Relaxed structures: BaSeS

In BaSeS, every S atom was replaced by O or Te. Each began in the structure of BaSeS, and the atoms and the lattice relaxed within its symmetry.

BaSeS (Cc), relaxed in PBEsol (VASP):
{"group": "Cc", "cell": {"a": 9.33, "b": 4.828, "c": 9.156, "beta": 117.11}, "sites": [["Ba", "4a", 0.4997, 0.3685, 0.751], ["S", "4a", 0.3438, 0.1285, 0.9762], ["Se", "4a", 0.1565, 0.3652, 0.0227]]}
